Relaxed structures: BaIrRhP2

Films of BaIrRhP2 with (100) faces were cut to different thicknesses. Each has the bulk's composition, and bare surfaces. The in-plane lattice was held at the bulk's, and all atoms relaxed.

The (100) surface of BaIrRhP2 (I-4m2), 3.9 Å film, relaxed in r2SCAN:
10
Lattice="3.9401 0 0 0 12.809 0 0 0 14.9579" pbc="T T F"
P 1.97 2.234 5.549
Rh 0 3.259 5.837
P 1.97 10.421 6.83
Ba 0 0.201 7.286
Ir 0 9.503 7.3
Ir 1.97 3.098 7.658
Ba 1.97 6.606 7.672
P 0 4.016 8.128
Rh 1.97 9.664 9.121
P 0 8.639 9.409

The (100) surface of BaIrRhP2 (I-4m2), 3.9 Å film, relaxed in PBEsol:
10
Lattice="3.9159 0 0 0 12.567 0 0 0 14.9579" pbc="T T F"
P 1.958 2.167 5.643
Rh 0 3.196 5.946
P 1.958 10.264 6.751
Ir 0 9.314 7.197
Ba 0 0.193 7.351
Ba 1.958 6.476 7.607
Ir 1.958 3.031 7.761
P 0 3.98 8.207
Rh 1.958 9.48 9.012
P 0 8.45 9.315

The (100) surface of BaIrRhP2 (I-4m2), 5.9 Å film, relaxed in r2SCAN:
15
Lattice="3.9401 0 0 0 12.809 0 0 0 16.9159" pbc="T T F"
P 1.97 10.294 6.103
Ba 1.97 6.657 6.328
P 1.97 2.175 6.501
Ir 0 9.381 6.521
Rh 0 3.321 6.594
Ba 0 0.171 8.458
Ir 1.97 3.48 8.458
P 0 4.655 8.458
P 0 8.251 8.458
Rh 1.97 9.448 8.458
Rh 0 3.321 10.322
P 1.97 2.175 10.415
Ir 0 9.381 10.395
Ba 1.97 6.657 10.588
P 1.97 10.294 10.813

The (100) surface of BaIrRhP2 (I-4m2), 5.9 Å film, relaxed in PBEsol:
15
Lattice="3.9159 0 0 0 12.567 0 0 0 16.9159" pbc="T T F"
P 1.958 10.143 6.14
Ba 1.958 6.502 6.329
P 1.958 2.117 6.51
Ir 0 9.192 6.531
Rh 0 3.273 6.596
Ba 0 0.18 8.458
Ir 1.958 3.427 8.458
P 0 4.613 8.458
P 0 8.042 8.458
Rh 1.958 9.255 8.458
Rh 0 3.273 10.319
P 1.958 2.117 10.406
Ir 0 9.192 10.385
Ba 1.958 6.502 10.587
P 1.958 10.143 10.776

The (100) surface of BaIrRhP2 (I-4m2), 7.8 Å film, relaxed in r2SCAN:
20
Lattice="3.9401 0 0 0 12.809 0 0 0 18.8738" pbc="T T F"
P 1.97 2.231 5.867
Rh 0 3.342 6.081
Ba 1.97 6.752 6.547
P 1.97 10.192 6.582
Ir 0 9.297 7.092
Ba 0 0.101 7.407
Ir 1.97 3.352 7.951
P 0 4.541 8.026
Rh 1.97 9.534 8.99
P 0 8.298 9.141
P 1.97 1.893 9.732
Rh 0 3.13 9.883
P 1.97 10.945 10.848
Ir 0 9.756 10.922
Ba 1.97 6.506 11.467
Ir 1.97 2.893 11.782
Ba 0 0.347 12.327
P 0 3.787 12.292
Rh 1.97 9.747 12.793
P 0 8.636 13.007

The (100) surface of BaIrRhP2 (I-4m2), 7.8 Å film, relaxed in PBEsol:
20
Lattice="3.9159 0 0 0 12.567 0 0 0 18.8738" pbc="T T F"
P 1.958 2.205 5.99
Rh 0 3.321 6.208
Ba 1.958 6.58 6.503
P 1.958 10.018 6.513
Ir 0 9.089 7.008
Ba 0 0.081 7.52
Ir 1.958 3.31 8.072
P 0 4.516 8.163
Rh 1.958 9.34 8.889
P 0 8.092 9.062
P 1.958 1.808 9.811
Rh 0 3.057 9.985
P 1.958 10.799 10.71
Ir 0 9.594 10.802
Ba 1.958 6.364 11.354
Ir 1.958 2.805 11.866
Ba 0 0.297 12.371
P 0 3.734 12.361
Rh 1.958 9.604 12.665
P 0 8.489 12.884
